HfCoGe2 (P4/nmm)

The starting structure is a calculated one from the Alexandria database (agm005792626).

How was it computed?
We optimised the atoms and lattice with plane-wave r2SCAN in our DFT code, keeping the symmetry. We then ran the hybrid HSE06 (our DFT code) on the result. For comparison we relaxed it with PBEsol (our DFT code) and the machine-learned potential PET-OMat-S.

Computing times, on virtual CPUs of a shared AMD EPYC server
Method | k-points | One run
r2SCAN (our DFT code) | 10×10×4 | 64 s on 1 CPU
r2SCAN (VASP) | 10×10×4 | not given
PBEsol (our DFT code) | 10×10×4 | 40 s on 1 CPU
r2SCAN+rVV10 (our DFT code) | 10×10×4 | 45 s on 1 CPU
HSE06 (our DFT code) | 10×10×4 | 64 s on 8 CPUs
PET-OMat-S | n/a | under 1 s on 1 CPU
One run is the wall time to compute the 8-atom cell from scratch, at fixed geometry with those k-points, plus any analysis of its bands, orbitals and charges, which differs between methods.

The properties listed below are for a state with no moment on Co. HSE06 tends to make a metal's bands too wide and its moments too large, so a GGA is often nearer to measurement. The density of states is a broadened average over interpolated bands, and can be 20% or more from the value at the Fermi level itself.

Where are the atoms?
The crystal is tetragonal (P4/nmm). Its primitive cell in POSCAR format:
HfCoGe2
1.0
3.7727 0 0
0 3.7727 0
0 0 8.7731
Co Ge Hf
2 4 2
Direct
0 0 0
0.5 0.5 0
0 0 0.5
0.5 0.5 0.5
0.5 0 0.8418
0 0.5 0.1582
0.5 0 0.2523
0 0.5 0.7477

What does the calculation predict?
Property | r2SCAN | HSE06 | PBEsol | PET-OMat-S
Formation energy (eV/atom) | −0.440 | n/a | −0.566 | −0.492
Volume per atom (Å³) | 15.61 | n/a | 15.32 | 15.90
Bulk modulus (GPa) | n/a | n/a | 145 | 131
Density of states at E_F (states/eV per atom) | 0.43 | 0.29 | 0.52 | n/a
Shear modulus (GPa) | n/a | n/a | 85 | 76
Debye temperature from elasticity (K) | n/a | n/a | 380 | 363
Highest phonon at Γ (cm⁻¹) | n/a | n/a | 310 | 292

It has no band gap in r2SCAN, and the states at the Fermi level are mainly Co d and Hf d. It has none in HSE06 either.

What is known of its stability?
At 0 K, PBEsol finds no imaginary vibration at the zone centre.